YFe5Zn7 (Imm2)

YFe5Zn7 was built from YCo5Zn7 (Imm2) by replacing Co by Fe.

PBEsol: plane-wave DFT, gave the structure
HSE06: hybrid DFT, at the PBEsol geometry
PET-OMat-S: machine-learned potential, relaxed for itself

Computing times, on virtual CPUs of a shared Intel Xeon server
Method | k-points | One run
PBEsol | 7×7×7 | 2.9 min on 2 CPUs
r2SCAN | 7×7×7 | 3.9 min on 2 CPUs
HSE06 | 7×7×7 | 4.6 min on 16 CPUs
HSEsol | 7×7×7 | 4.6 min on 16 CPUs
PET-OMat-S | n/a | under 1 s on 1 CPU
PBEsol+DMFT (w2dynamics) | 8×8×8 | not given
One run is the wall time to compute the 13-atom cell from scratch, at fixed geometry with those k-points, plus any analysis of its bands, orbitals and charges, which differs between methods. DMFT's k-points and times are for primitive cells, which can have fewer atoms, and one run covers its bands and all the iterations of its loop.

HSE06 tends to make a metal's bands too wide and its moments too large, so a GGA is often nearer to measurement. The density of states is a broadened average over interpolated bands, and can be 20% or more from the value at the Fermi level itself. Bulk YFe5Zn7 was computed with parallel spins. At its relaxed geometry under PBEsol, the lower of two antiparallel starts ends within 15 meV per magnetic atom, so the true order is left open.

Property | PBEsol | HSE06 | PET-OMat-S
Formation energy (eV/atom) | −0.088 | n/a | −0.095
Spin moment per atom (μB) | 0.68 | 0.94 | n/a
Volume per atom (Å³) | 13.61 | n/a | 14.41
Bulk modulus (GPa) | n/a | n/a | 98
Density of states within 0.4 eV of E_F (states/eV per atom) | 0.75 | 0.37 | n/a

It has no band gap in PBEsol, and the states at the Fermi level are mainly Fe d. It has none in HSE06 or HSEsol either. Dynamical mean-field theory (PBEsol+DMFT in w2dynamics; U = 6.6 eV and J = 0.82 eV on Fe d) describes the paramagnet at 600 K. Such results depend on U and J. The paramagnet is a metal whose quasiparticles are damped, so its mass enhancement is rough. It has a mass enhancement of 3.2 and unscreened d moments of up to 1.4 μB.

At 0 K, r2SCAN in a DFT program finds no imaginary vibration at the zone centre.

The crystal is orthorhombic (Imm2). Its primitive cell in fractional coordinates:
a, b, c = 6.499, 6.499, 6.499 Å; α, β, γ = 135.93°, 98.64°, 97.54°
Fe 0.2183 0.7183 0.5
Fe 0.4771 0.9781 0.9889
Fe 0.9892 0.4882 0.0111
Fe 0.4771 0.4882 0.499
Fe 0.9892 0.9781 0.501
Zn 0.6494 0.6494 0
Zn 0.3305 0.3305 0
Zn 0.7561 0.2561 0.5
Zn 0.7685 0.4837 0.2848
Zn 0.1988 0.4837 0.7152
Zn 0.3281 0.9821 0.346
Zn 0.6361 0.9821 0.654
Y 0.9944 0.9944 0